Relaxed structures: InGa4PAs4

The amount of Zn in InGa4PAs4 was varied, by putting it in place of one Ga atom (site 2 of 4) in cells of 30, 20 and 10 atoms. In each cell the atoms and the lattice relaxed.

Zn substituting for Ga (site 2 of 4) in InGa4PAs4 (Cm), 8.33% Zn, relaxed in PBE (VASP):
30
Lattice="6.7758 -6.0987 0.0215 6.7758 6.0987 0.0215 -4.9001 0 8.7292" pbc="T T T"
As 7.43 -4.058 1.174
As 7.43 -0.008 1.174
As 7.404 4.066 1.167
Ga 3.098 2.02 1.647
Ga 3.066 -2.033 1.664
Ga 9.874 0.013 1.668
As 3.569 -4.06 3.023
As 3.569 -0.006 3.023
As 3.585 4.066 2.994
In 6.175 -4.029 3.508
In 6.175 -0.037 3.508
In 6.173 4.066 3.513
As 0.064 0.015 5.007
As 6.84 2.017 5.029
As 6.843 -2.033 5.07
Ga 2.511 4.066 5.248
Ga 2.515 -4.04 5.292
Ga 2.515 -0.026 5.292
As -3.618 0.001 6.539
As 3.192 -2.033 6.573
As 3.157 2.032 6.561
Zn 5.596 -2.033 7.218
Ga -1.187 0.007 7.161
Ga 5.589 2.025 7.183
P -0.588 -2.033 8.336
P 6.195 0.008 8.347
P -0.581 2.025 8.326
Ga 1.807 -2.033 8.634
Ga 8.562 0.017 8.683
Ga 1.786 2.016 8.662

Zn substituting for Ga (site 2 of 4) in InGa4PAs4 (Cm), 12.5% Zn, relaxed in PBE (VASP):
20
Lattice="-6.7678 2.0143 -0.0115 0.0124 8.0986 0.0129 -1.8686 -2.0413 -8.7833" pbc="T T T"
As -7.972 2.005 -7.63
As -7.988 6.038 -7.64
Ga -5.527 1.996 -7.139
Ga -5.539 6.067 -7.142
As -5.067 -0.026 -5.757
As -5.064 4.032 -5.769
In -2.462 -0.036 -5.296
In -2.458 4.067 -5.29
As -1.808 2.008 -3.74
As -1.808 6.062 -3.695
Ga -6.119 4.058 -3.5
Ga -6.131 8.069 -3.499
As -5.489 2.009 -2.205
As -5.461 6.061 -2.195
Ga -3.05 2.02 -1.571
Zn -3.05 6.075 -1.552
P -2.458 4.043 -0.411
P -2.445 8.093 -0.402
Ga -0.085 0.016 -0.092
Ga -0.081 4.04 -0.123

Zn substituting for Ga (site 2 of 4) in InGa4PAs4 (Cm), 25% Zn, relaxed in PBE (VASP):
10
Lattice="0 -4.0514 0 -6.7634 2.0257 -0.0074 -1.8541 2.0257 -8.7611" pbc="T T T"
As -7.96 2.026 -7.634
Ga -5.507 2.026 -7.138
As -5.057 0 -5.745
In -2.442 0 -5.292
As -1.829 -2.026 -3.699
Ga -6.138 0 -3.488
As -5.467 -2.026 -2.2
Zn -3.044 -2.026 -1.529
P -2.462 0 -0.423
Ga -0.1 0 -0.122
